Relaxed structures: PbZnSe2

In PbZnSe2 at 1 GPa, every Zn atom was replaced by Mg or Cd. Each began in the structure of PbZnSe2, and the atoms and the lattice relaxed at 1 GPa within its symmetry.

PbZnSe2 (R-3m), at 1 GPa, relaxed in optB88-vdW (SIESTA):
{"group": "R-3m", "cell": {"a": 4.061, "c": 20.415}, "sites": [["Pb", "3a", 0, 0, 0], ["Se", "6c", 0, 0, 0.2358], ["Zn", "3b", 0, 0, 0.5]]}

PbMgSe2 (R-3m), at 1 GPa, relaxed in optB88-vdW (SIESTA):
{"group": "R-3m", "cell": {"a": 4.115, "c": 20.666}, "sites": [["Mg", "3b", 0, 0, 0.5], ["Pb", "3a", 0, 0, 0], ["Se", "6c", 0, 0, 0.2378]]}

PbCdSe2 (R-3m), at 1 GPa, relaxed in optB88-vdW (SIESTA):
{"group": "R-3m", "cell": {"a": 4.214, "c": 20.604}, "sites": [["Cd", "3b", 0, 0, 0.5], ["Pb", "3a", 0, 0, 0], ["Se", "6c", 0, 0, 0.2411]]}
